Relaxed structures: MnCo7

Biaxial strain was applied to MnCo7 in the (001) plane. Positive strain is tensile. The atoms and the rest of the lattice relaxed, so that the only stress is the imposed one.

MnCo7 (Fm-3m), spin-polarized, relaxed in LDA (GPAW) (doubtful):
{"group": "Fm-3m", "cell": {"a": 6.783}, "sites": [["Co", "4b", 0, 0, 0.5], ["Co", "24d", 0, 0.25, 0.25], ["Mn", "4a", 0, 0, 0]]}

MnCo7 (Fm-3m), -1% biaxial strain in the (001) plane, spin-polarized, relaxed in PBEsol (VASP):
{"group": "I4/mmm", "cell": {"a": 4.847, "c": 6.998}, "sites": [["Co", "2b", 0, 0, 0.5], ["Co", "4c", 0, 0.5, 0], ["Co", "8f", 0.25, 0.25, 0.25], ["Mn", "2a", 0, 0, 0]]}

MnCo7 (Fm-3m), +1% biaxial strain in the (001) plane, spin-polarized, relaxed in PBEsol (VASP):
{"group": "I4/mmm", "cell": {"a": 4.945, "c": 6.848}, "sites": [["Co", "2b", 0, 0, 0.5], ["Co", "4c", 0, 0.5, 0], ["Co", "8f", 0.25, 0.25, 0.25], ["Mn", "2a", 0, 0, 0]]}

MnCo7 (Fm-3m), +2% biaxial strain in the (001) plane, spin-polarized, relaxed in PBEsol (VASP):
{"group": "I4/mmm", "cell": {"a": 4.994, "c": 6.771}, "sites": [["Co", "2b", 0, 0, 0.5], ["Co", "4c", 0, 0.5, 0], ["Co", "8f", 0.25, 0.25, 0.25], ["Mn", "2a", 0, 0, 0]]}

MnCo7 (Fm-3m), +2% biaxial strain in the (001) plane, spin-polarized, relaxed in LDA (GPAW) (doubtful):
{"group": "I4/mmm", "cell": {"a": 4.893, "c": 6.71}, "sites": [["Co", "2b", 0, 0, 0.5], ["Co", "4c", 0, 0.5, 0], ["Co", "8f", 0.25, 0.25, 0.25], ["Mn", "2a", 0, 0, 0]]}

MnCo7 (Fm-3m), +2% biaxial strain in the (001) plane, other dimensions held, spin-polarized, relaxed in PBEsol (VASP):
{"group": "I4/mmm", "cell": {"a": 4.994, "c": 6.925}, "sites": [["Co", "2b", 0, 0, 0.5], ["Co", "4c", 0, 0.5, 0], ["Co", "8f", 0.25, 0.25, 0.25], ["Mn", "2a", 0, 0, 0]]}
